Relaxed structures: C2N2

Biaxial strain was applied to C2N2 in the (001) plane. Positive strain is tensile. The atoms and the rest of the lattice relaxed, so that the only stress is the imposed one.

C2N2 (Pbca), relaxed in HSE06+D3 (VASP):
{"group": "Pbca", "cell": {"a": 6.135, "b": 7.167, "c": 6.337}, "sites": [["C", "8c", 0.0915, 0.5485, 0.53], ["N", "8c", 0.2454, 0.6295, 0.5802]]}

C2N2 (Pbca), relaxed in rev-vdW-DF2 (Quantum ESPRESSO):
{"group": "Pbca", "cell": {"a": 5.985, "b": 7.02, "c": 6.225}, "sites": [["C", "8c", 0.0951, 0.5471, 0.5307], ["N", "8c", 0.2426, 0.1268, 0.5832]]}

C2N2 (Pbca), relaxed in r2SCAN+D3(BJ) (VASP):
{"group": "Pbca", "cell": {"a": 5.989, "b": 6.975, "c": 6.092}, "sites": [["C", "8c", 0.0946, 0.5481, 0.53], ["N", "8c", 0.2444, 0.1291, 0.5809]]}

C2N2 (Pbca), -2% biaxial strain in the (001) plane, relaxed in HSE06+D3 (VASP):
{"group": "Pbca", "cell": {"a": 6.02, "b": 7.026, "c": 6.479}, "sites": [["C", "8c", 0.0941, 0.5468, 0.5321], ["N", "8c", 0.2476, 0.1248, 0.5858]]}

C2N2 (Pbca), -2% biaxial strain in the (001) plane, relaxed in rev-vdW-DF2 (Quantum ESPRESSO):
{"group": "Pbca", "cell": {"a": 5.865, "b": 6.88, "c": 6.359}, "sites": [["C", "8c", 0.0978, 0.5456, 0.5324], ["N", "8c", 0.2354, 0.1228, 0.5878]]}

C2N2 (Pbca), -2% biaxial strain in the (001) plane, relaxed in r2SCAN+D3(BJ) (VASP):
{"group": "Pbca", "cell": {"a": 5.86, "b": 6.839, "c": 6.239}, "sites": [["C", "8c", 0.0975, 0.5465, 0.532], ["N", "8c", 0.2368, 0.1247, 0.5864]]}

C2N2 (Pbca), -1% biaxial strain in the (001) plane, relaxed in HSE06+D3 (VASP):
{"group": "Pbca", "cell": {"a": 6.082, "b": 7.098, "c": 6.398}, "sites": [["C", "8c", 0.093, 0.5477, 0.5302], ["N", "8c", 0.2495, 0.6273, 0.5809]]}

C2N2 (Pbca), -1% biaxial strain in the (001) plane, relaxed in rev-vdW-DF2 (Quantum ESPRESSO):
{"group": "Pbca", "cell": {"a": 5.925, "b": 6.95, "c": 6.292}, "sites": [["C", "8c", 0.0966, 0.5463, 0.5315], ["N", "8c", 0.2388, 0.1247, 0.5853]]}

C2N2 (Pbca), -1% biaxial strain in the (001) plane, relaxed in r2SCAN+D3(BJ) (VASP):
{"group": "Pbca", "cell": {"a": 5.92, "b": 6.909, "c": 6.166}, "sites": [["C", "8c", 0.0961, 0.5473, 0.531], ["N", "8c", 0.2404, 0.1269, 0.5836]]}

C2N2 (Pbca), +1% biaxial strain in the (001) plane, relaxed in HSE06+D3 (VASP):
{"group": "Pbca", "cell": {"a": 6.205, "b": 7.241, "c": 6.276}, "sites": [["C", "8c", 0.0893, 0.5496, 0.5302], ["N", "8c", 0.2396, 0.6325, 0.5806]]}

C2N2 (Pbca), +1% biaxial strain in the (001) plane, relaxed in rev-vdW-DF2 (Quantum ESPRESSO):
{"group": "Pbca", "cell": {"a": 6.045, "b": 7.09, "c": 6.159}, "sites": [["C", "8c", 0.0937, 0.5479, 0.53], ["N", "8c", 0.2465, 0.1291, 0.581]]}

C2N2 (Pbca), +1% biaxial strain in the (001) plane, relaxed in r2SCAN+D3(BJ) (VASP):
{"group": "Pbca", "cell": {"a": 6.029, "b": 6.039, "c": 7.048}, "sites": [["C", "8c", 0.0291, 0.0934, 0.9512], ["N", "8c", 0.0784, 0.2478, 0.3688]]}

C2N2 (Pbca), +2% biaxial strain in the (001) plane, relaxed in HSE06+D3 (VASP):
{"group": "Pbca", "cell": {"a": 6.241, "b": 6.266, "c": 7.313}, "sites": [["C", "8c", 0.0302, 0.0876, 0.9497], ["N", "8c", 0.0807, 0.2349, 0.8655]]}

C2N2 (Pbca), +2% biaxial strain in the (001) plane, relaxed in rev-vdW-DF2 (Quantum ESPRESSO):
{"group": "Pbca", "cell": {"a": 6.101, "b": 6.104, "c": 7.161}, "sites": [["C", "8c", 0.0294, 0.0923, 0.9515], ["N", "8c", 0.0795, 0.2498, 0.8693]]}

C2N2 (Pbca), +2% biaxial strain in the (001) plane, relaxed in r2SCAN+D3(BJ) (VASP):
{"group": "Pbca", "cell": {"a": 5.972, "b": 6.099, "c": 7.118}, "sites": [["C", "8c", 0.0287, 0.0918, 0.9504], ["N", "8c", 0.0771, 0.2479, 0.8667]]}

C2N2 (Pbca), +2% biaxial strain in the (001) plane, other dimensions held, relaxed in HSE06+D3 (VASP):
{"group": "Pbca", "cell": {"a": 6.266, "b": 7.313, "c": 6.33}, "sites": [["C", "8c", 0.0886, 0.5495, 0.529], ["N", "8c", 0.2375, 0.6322, 0.5773]]}

C2N2 (Pbca), +2% biaxial strain in the (001) plane, other dimensions held, relaxed in rev-vdW-DF2 (Quantum ESPRESSO):
{"group": "Pbca", "cell": {"a": 6.104, "b": 7.161, "c": 6.224}, "sites": [["C", "8c", 0.0926, 0.5477, 0.5299], ["N", "8c", 0.2495, 0.1285, 0.5808]]}

C2N2 (Pbca), +2% biaxial strain in the (001) plane, other dimensions held, relaxed in r2SCAN+D3(BJ) (VASP):
{"group": "Pbca", "cell": {"a": 6.098, "b": 6.099, "c": 7.118}, "sites": [["C", "8c", 0.0294, 0.0919, 0.9512], ["N", "8c", 0.0791, 0.2483, 0.8688]]}
